Relaxed structures: ZnO

In ZnO, one Zn atom in 18 was replaced by Mg, Mn or Y. All runs used one cell of 36 atoms, in which the atoms and the lattice relaxed.

Mg substituting for Zn in ZnO (P63mc), 1 in 18, relaxed in PBEsol (VASP):
{"group": "R3m", "cell": {"a": 9.716, "c": 15.666}, "sites": [["Mg", "3a", 0, 0, 0.7229], ["O", "3a", 0, 0, 0.2621], ["O", "3a", 0, 0, 0.5969], ["O", "3a", 0, 0, 0.9279], ["O", "9b", 0.2219, 0.1109, 0.7622], ["O", "9b", 0.2219, 0.1109, 0.4291], ["O", "9b", 0.2222, 0.1111, 0.0953], ["O", "18c", 0.0001, 0.3337, 0.929], ["Zn", "3a", 0, 0, 0.0545], ["Zn", "3a", 0, 0, 0.3884], ["Zn", "9b", 0.2213, 0.1106, 0.5555], ["Zn", "9b", 0.2216, 0.4432, 0.5553], ["Zn", "9b", 0.2222, 0.1111, 0.2218], ["Zn", "18c", 0.0003, 0.3329, 0.3889]]}

Mn substituting for Zn in ZnO (P63mc), 1 in 18, spin-polarized, relaxed in PBEsol (VASP):
{"group": "R3m", "cell": {"a": 9.724, "c": 15.717}, "sites": [["Mn", "3a", 0, 0, 0.7218], ["O", "3a", 0, 0, 0.2623], ["O", "3a", 0, 0, 0.5935], ["O", "3a", 0, 0, 0.9291], ["O", "9b", 0.2205, 0.4411, 0.4301], ["O", "9b", 0.2222, 0.4443, 0.7624], ["O", "9b", 0.2222, 0.4444, 0.0953], ["O", "18c", 0.0001, 0.3338, 0.9292], ["Zn", "3a", 0, 0, 0.0554], ["Zn", "3a", 0, 0, 0.3885], ["Zn", "9b", 0.2218, 0.4436, 0.2211], ["Zn", "9b", 0.2218, 0.4436, 0.5562], ["Zn", "9b", 0.2221, 0.111, 0.222], ["Zn", "18c", 0.0001, 0.334, 0.7219]]}

Y substituting for Zn in ZnO (P63mc), 1 in 18, relaxed in PBEsol (VASP):
{"group": "R3m", "cell": {"a": 9.831, "c": 15.755}, "sites": [["O", "3a", 0, 0, 0.2607], ["O", "3a", 0, 0, 0.5934], ["O", "3a", 0, 0, 0.9204], ["O", "9b", 0.213, 0.4259, 0.4328], ["O", "9b", 0.2191, 0.1096, 0.4292], ["O", "9b", 0.2218, 0.1109, 0.0929], ["O", "18c", 0.0013, 0.3314, 0.2627], ["Y", "3a", 0, 0, 0.7299], ["Zn", "3a", 0, 0, 0.0511], ["Zn", "3a", 0, 0, 0.3867], ["Zn", "9b", 0.218, 0.436, 0.5608], ["Zn", "9b", 0.2204, 0.1102, 0.2201], ["Zn", "9b", 0.2206, 0.4413, 0.2205], ["Zn", "18c", 0.0071, 0.3339, 0.0552]]}
